Relaxed structures: MoReTe4

Shear strain was applied to MoReTe4 between [010] and [100]. The strain is the decrease of the right angle between them, in hundredths of a radian. Indices refer to the conventional cell of the ordered crystal (Cm). Only the atoms relaxed in the strained cells.

MoReTe4 (Cm), unstable to distortion according to a learned potential, relaxed in PBE+D3(BJ) (GPAW):
{"group": "Cm", "cell": {"a": 14.162, "b": 3.391, "c": 6.148, "beta": 99.79}, "sites": [["Mo", "2a", 0.4995, 0, 0.7895], ["Re", "2a", 0.0011, 0, 0.3838], ["Te", "2a", 0.1175, 0.5, 0.2058], ["Te", "2a", 0.1421, 0, 0.7278], ["Te", "2a", 0.3574, 0.5, 0.61], ["Te", "2a", 0.3834, 0, 0.1167]]}

MoReTe4 (Cm), +0.75% shear strain between [010] and [100], relaxed in PBE+D3(BJ) (GPAW):
6
Lattice="3.3916 0.0127 0 -0.0039 -1.046 -6.057 -1.6692 7.0734 -0.0031" pbc="T T T"
Mo 0.024 6.247 -4.786
Te -0.008 1.25 -4.408
Te 1.725 4.429 -3.698
Re -0.001 -0.385 -2.324
Te 1.689 1.455 -1.247
Te 0.031 5.306 -0.71

MoReTe4 (Cm), +1.5% shear strain between [010] and [100], relaxed in PBE+D3(BJ) (GPAW):
6
Lattice="3.3916 0.0254 0 -0.0079 -1.046 -6.057 -1.6426 7.0671 -0.0031" pbc="T T T"
Mo 0.049 6.247 -4.787
Te -0.015 1.249 -4.409
Te 1.754 4.436 -3.697
Re -0.003 -0.385 -2.323
Te 1.682 1.462 -1.247
Te 0.061 5.306 -0.71

MoReTe4 (Cm), +2.25% shear strain between [010] and [100], relaxed in PBE+D3(BJ) (GPAW):
6
Lattice="3.3916 0.0381 0 -0.0118 -1.046 -6.057 -1.616 7.0607 -0.0031" pbc="T T T"
Mo 0.073 6.246 -4.787
Te -0.023 1.249 -4.409
Te 1.784 4.443 -3.696
Re -0.004 -0.385 -2.323
Te 1.675 1.469 -1.248
Te 0.092 5.306 -0.71
